Relaxed structures: VTaS4

The V and Ta atoms of VTaS4 were arranged in different patterns on the sites that they share. All patterns used one cell of 24 atoms with 8 of these sites, and the atoms and the lattice relaxed.

VTaS4 (P2/c), relaxed in r2SCAN:
{"group": "P2/c", "cell": {"a": 5.471, "b": 6.905, "c": 5.803, "beta": 90.54}, "sites": [["S", "4g", 0.2361, 0.1288, 0.5795], ["S", "4g", 0.2515, 0.3797, 0.0769], ["Ta", "2f", 0.5, 0.1039, 0.25], ["V", "2e", 0, 0.41, 0.75]]}

VTaS4 (P21212), relaxed in r2SCAN:
{"group": "P2_12_12", "cell": {"a": 5.454, "b": 5.814, "c": 6.907}, "sites": [["S", "4c", 0.2377, 0.821, 0.1205], ["S", "4c", 0.2455, 0.3354, 0.3704], ["Ta", "2b", 0, 0.5, 0.6585], ["V", "2a", 0, 0, 0.8526]]}

VTaS4 (P21212), relaxed in PBEsol:
{"group": "P2_12_12", "cell": {"a": 5.343, "b": 5.724, "c": 6.821}, "sites": [["S", "4c", 0.227, 0.6816, 0.8798], ["S", "4c", 0.2365, 0.1643, 0.6314], ["Ta", "2a", 0, 0, 0.3413], ["V", "2b", 0, 0.5, 0.1462]]}

VTaS4 (Pnc2), relaxed in r2SCAN:
{"group": "Pnc2", "cell": {"a": 5.812, "b": 5.464, "c": 6.907}, "sites": [["S", "4c", 0.1815, 0.7397, 0.1202], ["S", "4c", 0.3359, 0.2432, 0.371], ["Ta", "2a", 0, 0, 0.8996], ["V", "2b", 0.5, 0, 0.0904]]}

VTaS4 (Pnc2), relaxed in PBEsol:
{"group": "Pnc2", "cell": {"a": 5.731, "b": 5.343, "c": 6.806}, "sites": [["S", "4c", 0.1857, 0.7276, 0.1186], ["S", "4c", 0.3365, 0.2342, 0.3711], ["Ta", "2a", 0, 0, 0.9005], ["V", "2b", 0.5, 0, 0.0926]]}

VTaS4 (P-1), relaxed in PBEsol:
{"group": "P-1", "cell": {"a": 7.841, "b": 7.843, "c": 8.678, "alpha": 114.95, "beta": 115.02, "gamma": 93.74}, "sites": [["S", "2i", 0.0171, 0.0843, 0.3639], ["S", "2i", 0.1135, 0.5439, 0.3791], ["S", "2i", 0.1637, 0.7367, 0.1247], ["S", "2i", 0.2288, 0.1351, 0.126], ["S", "2i", 0.2907, 0.353, 0.8739], ["S", "2i", 0.3479, 0.7712, 0.8781], ["S", "2i", 0.3932, 0.9757, 0.6262], ["S", "2i", 0.4859, 0.3964, 0.6121], ["Ta", "2i", 0.1766, 0.4146, 0.5937], ["Ta", "2i", 0.1783, 0.4153, 0.0957], ["V", "2i", 0.3306, 0.0667, 0.4], ["V", "2i", 0.3327, 0.0714, 0.9026]]}
